Orthorhombic HfW2Ta3N6 from first principles

HfW2Ta3N6 was built from HfTi2Nb3N6 (Pmm2; itself made from TiN by substitution) by replacing Nb by Ta, then replacing Ti by W.

How was it computed?
PBE: plane-wave DFT, gave the structure
MACE-MPA-0: machine-learned potential, relaxed for itself

Computing times, on virtual CPUs of a shared Intel Xeon (Granite Rapids) server
Method | k-points | One run
PBE | 10×7×3 | 1.8 min on 1 CPU
r2SCAN | 10×7×3 | 90 s on 1 CPU
MACE-MPA-0 | n/a | under 1 s on 1 CPU
One run is the wall time to compute the 12-atom cell from scratch, at fixed geometry with those k-points, plus any analysis of its bands, orbitals and charges, which differs between methods.

A machine-learned potential finds that this structure, once disturbed, distorts and gains at least 100 meV per atom. The density of states is a broadened average over interpolated bands, and can be 20% or more from the value at the Fermi level itself.

Where are the atoms?
The crystal is orthorhombic (Pmm2). Its primitive cell in POSCAR format:
HfW2Ta3N6
1.0
0 0 -3.0542
0 4.336 0
9.7433 0 0
N W Ta Hf
6 2 3 1
Direct
0 0.5 0.9867
0.5 0 0.1846
0 0.5 0.3123
0.5 0 0.5196
0 0.5 0.6438
0.5 0 0.8496
0 0 0.3557
0 0 0.6883
0 0 0.0151
0.5 0.5 0.1494
0.5 0.5 0.4791
0.5 0.5 0.8158

What is known of its stability?
At 0 K, MACE-MPA-0 finds it unstable, with imaginary vibration at the zone centre (down to 76i cm⁻¹).

What does the calculation predict?
Property | Method and value
Formation energy (eV/atom) | PBE gives −0.655, MACE-MPA-0 gives −0.792
Volume per atom (Å³) | PBE gives 10.75, MACE-MPA-0 gives 10.94
Density of states within 0.4 eV of E_F (states/eV per atom) | PBE gives 0.39

It has no band gap in PBE, and the states at the Fermi level are mainly W d and Ta d.